Relaxed structures: In3GaSb4

One point defect at a time was put into In3GaSb4: In vacancy (site 1 of 3); In-on-Sb antisite (site 4 of 4). The perfect cell has 32 atoms. Its lattice was held, and the atoms relaxed.

A neutral In vacancy (site 1 of 3) in In3GaSb4 (R3m), 32-atom cell, relaxed in r2SCAN (VASP):
{"group": "R3m", "cell": {"a": 9.13, "c": 44.795}, "sites": [["Ga", "3a", 0, 0, 0.2511], ["Ga", "9b", 0.1677, 0.3354, 0.586], ["In", "3a", 0, 0, 0.5027], ["In", "3a", 0, 0, 0.7491], ["In", "9b", 0.014, 0.507, 0.7484], ["In", "9b", 0.1668, 0.3335, 0.8358], ["In", "9b", 0.1721, 0.3441, 0.3299], ["Sb", "3a", 0, 0, 0.0528], ["Sb", "3a", 0, 0, 0.3107], ["Sb", "3a", 0, 0, 0.5672], ["Sb", "3a", 0, 0, 0.8129], ["Sb", "9b", 0.0004, 0.5002, 0.5662], ["Sb", "9b", 0.0008, 0.5004, 0.8126], ["Sb", "9b", 0.0026, 0.5013, 0.0607], ["Sb", "9b", 0.1847, 0.3694, 0.6455]]}

A neutral In vacancy (site 1 of 3) in In3GaSb4 (R3m), 32-atom cell, relaxed in PBEsol (VASP):
{"group": "R3m", "cell": {"a": 9.082, "c": 44.543}, "sites": [["Ga", "3a", 0, 0, 0.7486], ["Ga", "9b", 0.0027, 0.5013, 0.7466], ["In", "3a", 0, 0, 0.2511], ["In", "3a", 0, 0, 0.4971], ["In", "9b", 0.0003, 0.5001, 0.4973], ["In", "9b", 0.0149, 0.5074, 0.0039], ["In", "9b", 0.1757, 0.3515, 0.5855], ["Sb", "3a", 0, 0, 0.1872], ["Sb", "3a", 0, 0, 0.4321], ["Sb", "3a", 0, 0, 0.6889], ["Sb", "3a", 0, 0, 0.9506], ["Sb", "9b", 0.0481, 0.5241, 0.6867], ["Sb", "9b", 0.1671, 0.3341, 0.7668], ["Sb", "9b", 0.1673, 0.3346, 0.5211], ["Sb", "9b", 0.1684, 0.3368, 0.273]]}

A neutral In-on-Sb antisite (site 4 of 4) in In3GaSb4 (R3m), 32-atom cell, relaxed in r2SCAN (VASP):
{"group": "R3m", "cell": {"a": 9.13, "c": 44.795}, "sites": [["Ga", "3a", 0, 0, 0.2497], ["Ga", "9b", 0.1672, 0.3344, 0.5831], ["In", "3a", 0, 0, 0.3076], ["In", "3a", 0, 0, 0.5022], ["In", "3a", 0, 0, 0.7508], ["In", "3a", 0, 0, 0.9976], ["In", "9b", 0.0007, 0.5003, 0.7502], ["In", "9b", 0.0007, 0.5004, 0.5019], ["In", "9b", 0.005, 0.5025, 0.9989], ["Sb", "3a", 0, 0, 0.061], ["Sb", "3a", 0, 0, 0.5656], ["Sb", "3a", 0, 0, 0.8135], ["Sb", "9b", 0.0001, 0.5, 0.8134], ["Sb", "9b", 0.0019, 0.501, 0.3095], ["Sb", "9b", 0.1667, 0.3334, 0.8985], ["Sb", "9b", 0.1674, 0.3348, 0.3952]]}

A neutral In-on-Sb antisite (site 4 of 4) in In3GaSb4 (R3m), 32-atom cell, relaxed in PBEsol (VASP):
{"group": "R3m", "cell": {"a": 9.082, "c": 44.543}, "sites": [["Ga", "3a", 0, 0, 0.7505], ["Ga", "9b", 0.0011, 0.5005, 0.7503], ["In", "3a", 0, 0, 0.0024], ["In", "3a", 0, 0, 0.2493], ["In", "3a", 0, 0, 0.4977], ["In", "3a", 0, 0, 0.6924], ["In", "9b", 0.1669, 0.3339, 0.5831], ["In", "9b", 0.167, 0.334, 0.8314], ["In", "9b", 0.1696, 0.3393, 0.3346], ["Sb", "3a", 0, 0, 0.1865], ["Sb", "3a", 0, 0, 0.4343], ["Sb", "3a", 0, 0, 0.9389], ["Sb", "9b", 0, 0.5, 0.1865], ["Sb", "9b", 0.0002, 0.5001, 0.4348], ["Sb", "9b", 0.0013, 0.5006, 0.9383], ["Sb", "9b", 0.1678, 0.3357, 0.0238]]}
